Orthorhombic Ga3NPAs from first principles

Ga3NPAs was derived from In3NPAs (Imm2; itself made from InAs by substitution) by replacing In by Ga.

Method
PBEsol: plane-wave DFT (VASP), gave the structure
PET-OMAD-S: machine-learned potential, relaxed for itself

Computing times, on virtual CPUs of a shared server
Method | k-points | One run
PBEsol (VASP) | 6×6×6 | 82 s on 1 CPU
SCAN (VASP) | 6×6×6 | 5 min on 1 CPU
PET-OMAD-S | n/a | under 1 s on 1 CPU
One run is the wall time to compute the 6-atom cell from scratch, at fixed geometry with those k-points, plus any analysis of its bands, orbitals and charges, which differs between methods.

The formation energy's elemental references include orthorhombic P.

Structure
The crystal is orthorhombic (Imm2). Its primitive cell in extended XYZ format, in Å:
6
Lattice="0 0 -3.6949 -3.6973 0 0 -1.8486 7.7146 1.8474" pbc="T T T"
N -1.849 2.534 -1.847
P -3.697 0.177 0
As -3.697 5.004 0
Ga -1.849 6.5 0
Ga -3.697 3.495 -1.847
Ga -1.849 1.576 0

Stability
At 0 K, PET-OMAD-S finds no imaginary vibration in a supercell of 24 atoms.

Properties
Method | Formation energy (eV/atom) | Volume per atom (Å³) | Bulk modulus (GPa)
PBEsol | −0.220 | 17.56 | n/a
PET-OMAD-S | −0.231 | 17.55 | 94

It has no band gap in PBEsol.